Relaxed structures: Cu2InAlS3Se

In Cu2InAlS3Se, a fraction x of the Se atoms was replaced by Te. Every composition used one cell of 16 atoms with 2 of these sites, and the atoms and the lattice relaxed.

Cu2InAlS3Se (P1), relaxed in HSE06 (VASP):
16
Lattice="2.7503 -2.7257 5.4692 -2.7811 2.7733 5.472 -5.4956 -5.5132 0.0073" pbc="T T T"
Cu -5.489 -5.506 0.008
S -4.213 -3.961 1.234
S -1.446 -1.389 1.228
In -2.793 -5.401 2.666
S -6.87 -4.022 4.129
S -1.357 -4.015 4.124
Se -4.318 -1.365 4.123
Se 1.195 -1.358 4.118
Al -5.619 -5.379 5.443
Al -0.106 -5.371 5.438
Cu -2.756 -2.725 5.475
S -4.209 -4.122 6.702
S -1.48 -1.18 6.701
Cu -2.91 -5.478 8.064
In -0.061 -2.621 8.133
Cu -2.928 0.028 8.062

Cu2InAlS3Se (P1), relaxed in PBEsol (GPAW):
16
Lattice="2.7212 -2.6997 5.4517 -2.7437 2.7488 5.4514 -5.4197 -5.4528 0.0023" pbc="T T T"
S -4.209 -3.921 1.226
S -1.371 -1.37 1.224
In -2.75 -5.339 2.65
S -6.778 -3.924 4.109
S -1.336 -3.922 4.108
Se -4.254 -1.395 4.105
Se 1.188 -1.393 4.104
Al -5.537 -5.316 5.419
Al -0.095 -5.313 5.418
Cu -8.151 -2.701 5.459
Cu -2.709 -2.699 5.458
S -4.092 -4.072 6.677
S -1.51 -1.17 6.677
Cu -2.868 -5.424 8.031
Cu -2.891 0.027 8.029
In -0.051 -2.588 8.1

Cu4In2Al2S6TeSe (P1), relaxed in PBEsol (GPAW):
16
Lattice="2.7414 -2.7233 5.4958 -2.7733 2.7881 5.5077 -5.4609 -5.5075 -0.0006" pbc="T T T"
S -4.23 -3.934 1.243
S -1.406 -1.401 1.245
In -2.708 -5.328 2.625
S -6.834 -3.944 4.142
Te 1.204 -1.457 4.127
Se -4.299 -1.381 4.141
S -1.351 -3.952 4.162
Al -0.105 -5.358 5.451
Al -5.637 -5.297 5.531
Cu -2.745 -2.709 5.478
Cu -8.151 -2.774 5.589
S -4.112 -4.081 6.732
S -1.541 -1.202 6.732
Cu -2.988 -0.046 8.036
Cu -2.89 -5.451 8.099
In -0.05 -2.603 8.176

Cu4In2Al2S6TeSe (P1), relaxed in r2SCAN (VASP):
16
Lattice="2.7576 -2.7376 5.5161 -2.7915 2.8029 5.529 -5.4992 -5.5409 0.0001" pbc="T T T"
S -4.235 -3.951 1.242
S -1.444 -1.421 1.248
In -2.722 -5.355 2.632
Te 1.213 -1.445 4.141
S -6.875 -3.994 4.167
S -1.356 -3.993 4.182
Se -4.336 -1.361 4.161
Al -0.112 -5.387 5.471
Cu -2.77 -2.724 5.504
Al -5.677 -5.334 5.552
Cu -8.21 -2.799 5.609
S -4.166 -4.117 6.753
S -1.531 -1.198 6.756
Cu -2.91 -5.485 8.132
Cu -3.007 -0.043 8.067
In -0.053 -2.617 8.206

Cu2InAlS3Te (P1), relaxed in HSE06 (VASP):
16
Lattice="2.7858 -2.7706 5.5562 -2.8653 2.8492 5.598 -5.6039 -5.6237 0.0163" pbc="T T T"
S -4.296 -4.03 1.27
S -1.498 -1.404 1.261
In -2.797 -5.448 2.681
S -7.028 -4.071 4.236
S -1.4 -4.069 4.206
Te -4.422 -1.423 4.209
Te 1.206 -1.421 4.18
Al -5.816 -5.404 5.613
Al -0.188 -5.402 5.584
Cu -2.765 -2.817 5.628
Cu -8.393 -2.819 5.657
S -4.34 -4.177 6.846
S -1.533 -1.178 6.839
Cu -3.056 -5.629 8.147
Cu -3.08 -0.007 8.16
In -0.035 -2.597 8.25

Cu2InAlS3Te (P1), relaxed in PBEsol (GPAW):
16
Lattice="2.7602 -2.7454 5.5401 -2.8049 2.8267 5.5664 -5.5006 -5.5578 -0.0024" pbc="T T T"
S -4.277 -3.996 1.249
S -1.403 -1.389 1.253
In -2.724 -5.374 2.649
S -6.893 -3.966 4.199
S -1.36 -3.973 4.187
Te -4.328 -1.44 4.174
Te 1.205 -1.447 4.162
Al -5.694 -5.334 5.57
Al -0.161 -5.341 5.558
Cu -8.231 -2.779 5.616
Cu -2.698 -2.787 5.604
S -4.176 -4.127 6.805
S -1.55 -1.177 6.804
Cu -2.98 -5.574 8.1
Cu -3.012 -0.009 8.115
In 0.004 -2.555 8.204

Cu2InAlS3Te (P1), relaxed in r2SCAN (VASP):
16
Lattice="2.7767 -2.7604 5.5635 -2.826 2.8417 5.5918 -5.5448 -5.5948 0" pbc="T T T"
S -4.285 -4.012 1.254
S -1.441 -1.41 1.255
In -2.744 -5.409 2.663
S -6.944 -4.017 4.23
S -1.37 -4.02 4.216
Te -4.366 -1.43 4.192
Te 1.208 -1.434 4.178
Al -5.742 -5.371 5.599
Al -0.168 -5.375 5.584
Cu -8.299 -2.797 5.641
Cu -2.725 -2.801 5.627
S -4.238 -4.166 6.832
S -1.537 -1.174 6.832
Cu -3.011 -5.612 8.137
In 0.003 -2.571 8.24
Cu -3.04 -0.013 8.151
